Relaxed structures: In2AlGaSe4

Biaxial strain was applied to In2AlGaSe4 in the (001) plane. Positive strain is tensile. Indices refer to the conventional cell of the ordered crystal (P1). The atoms and the rest of the lattice relaxed, so that the only stress is the imposed one.

In2AlGaSe4 (P1), -1.6% biaxial strain in the (001) plane, relaxed in PBEsol:
8
Lattice="-6.0671 -0.0013 -0.0049 2.9595 -5.4246 0.0025 1.5404 2.7025 6.1553" pbc="T T T"
Se -1.641 -4.577 0.005
Ga -0.011 -2.803 0.001
Se 1.497 -2.708 1.89
In -0.042 0.016 2.52
In -1.548 -2.723 3.633
Se -3.028 -0.018 4.263
Se 0.055 1.848 6.148
Al -1.551 0.07 6.152

In2AlGaSe4 (P1), -1.6% biaxial strain in the (001) plane, relaxed in r2SCAN:
8
Lattice="-6.1103 0.0312 -0.0035 3.0097 -5.5802 -0.0011 1.5354 2.7672 6.4533" pbc="T T T"
Se -1.64 -4.625 0.002
Ga 0.011 -2.875 -0.001
Se 1.528 -2.795 1.873
In -0.062 0.034 2.523
In -1.547 -2.775 3.926
Se -3.046 0.001 4.575
Al -1.564 0.076 6.449
Se 0.06 1.831 6.447

In2AlGaSe4 (P1), -0.8% biaxial strain in the (001) plane, relaxed in PBEsol:
8
Lattice="-6.1164 -0.0014 -0.001 2.9835 -5.4688 0.0011 1.5484 2.7235 6.1106" pbc="T T T"
Se -1.656 -4.596 0.011
Ga -0.01 -2.827 0.001
Se 1.51 -2.728 1.883
In -0.061 0.026 2.504
In -1.549 -2.751 3.606
Se -3.058 -0.022 4.227
Al -1.568 0.07 6.109
Se 0.054 1.842 6.1

In2AlGaSe4 (P1), -0.8% biaxial strain in the (001) plane, relaxed in r2SCAN:
8
Lattice="-6.1599 0.0315 0.0016 3.0342 -5.6257 -0.0055 1.5424 2.7914 6.408" pbc="T T T"
Se -1.656 -4.645 0.007
Ga 0.012 -2.9 -0.001
Se 1.542 -2.821 1.864
In -0.1 0.052 2.507
In -1.528 -2.806 3.897
Se -3.079 0.002 4.54
Al -1.582 0.078 6.404
Se 0.058 1.828 6.398

In2AlGaSe4 (P1), +0.8% biaxial strain in the (001) plane, relaxed in PBEsol:
8
Lattice="-6.2151 -0.0014 -0.0007 3.0317 -5.557 -0.003 1.5727 2.7715 6.0282" pbc="T T T"
Se -1.686 -4.632 0.009
Ga -0.006 -2.877 -0.001
Se 1.535 -2.777 1.869
In -0.073 0.036 2.474
In -1.57 -2.787 3.551
Se -3.108 -0.018 4.155
Al -1.595 0.075 6.025
Se 0.06 1.833 6.016

In2AlGaSe4 (P1), +0.8% biaxial strain in the (001) plane, relaxed in r2SCAN:
8
Lattice="-6.2592 0.032 -0.0363 3.0831 -5.7164 0.0087 1.6053 2.8407 6.3344" pbc="T T T"
Al -3.173 -2.754 -0.018
Se -1.511 -1.011 0.017
Se 1.547 -2.858 1.857
In 0.216 -0.093 2.49
In -1.813 -2.734 3.817
Se -3.079 0.009 4.451
Se -0.081 -1.836 6.288
Ga 1.61 -0.098 6.326

In2AlGaSe4 (P1), +1.6% biaxial strain in the (001) plane, relaxed in PBEsol:
8
Lattice="-6.2644 -0.0014 0.0005 3.0557 -5.6011 -0.0041 1.5844 2.7946 5.988" pbc="T T T"
Se -1.701 -4.65 0.011
Ga -0.003 -2.903 -0.001
Se 1.548 -2.803 1.863
In -0.086 0.047 2.459
In -1.577 -2.806 3.526
Se -3.133 -0.018 4.121
Al -1.609 0.075 5.985
Se 0.063 1.826 5.975

In2AlGaSe4 (P1), +1.6% biaxial strain in the (001) plane, relaxed in r2SCAN:
8
Lattice="-6.309 0.0323 0.0145 3.1076 -5.7618 -0.0036 1.5669 2.8497 6.2769" pbc="T T T"
Se -1.702 -4.694 0.035
Ga 0.004 -2.96 0.006
Se 1.58 -2.897 1.843
In -0.282 0.122 2.479
In -1.375 -2.99 3.808
Se -3.177 0.013 4.444
Al -1.631 0.074 6.281
Se 0.045 1.813 6.255

In2AlGaSe4 (P1), +1.6% biaxial strain in the (001) plane, other dimensions held, relaxed in PBEsol:
8
Lattice="-6.2644 -0.0014 -0.0026 3.0557 -5.6011 -0.0012 1.5871 2.7925 6.0699" pbc="T T T"
Se -1.703 -4.651 0.009
Ga -0.002 -2.905 -0.001
Se 1.549 -2.804 1.865
In -0.081 0.046 2.469
In -1.586 -2.803 3.598
Se -3.128 -0.02 4.201
Al -1.605 0.074 6.066
Se 0.07 1.823 6.059

In2AlGaSe4 (P1), +1.6% biaxial strain in the (001) plane, other dimensions held, relaxed in r2SCAN:
8
Lattice="-6.309 0.0323 0.0054 3.1076 -5.7618 -0.0106 1.5755 2.8617 6.3701" pbc="T T T"
Se -1.693 -4.713 0.011
Se 1.593 -2.915 1.842
In -0.159 0.105 2.472
In -1.588 -2.823 3.898
Se -3.145 -0.011 4.52
Ga 1.602 -0.126 6.364
Al -1.614 0.071 6.365
Se 0.076 1.802 6.357
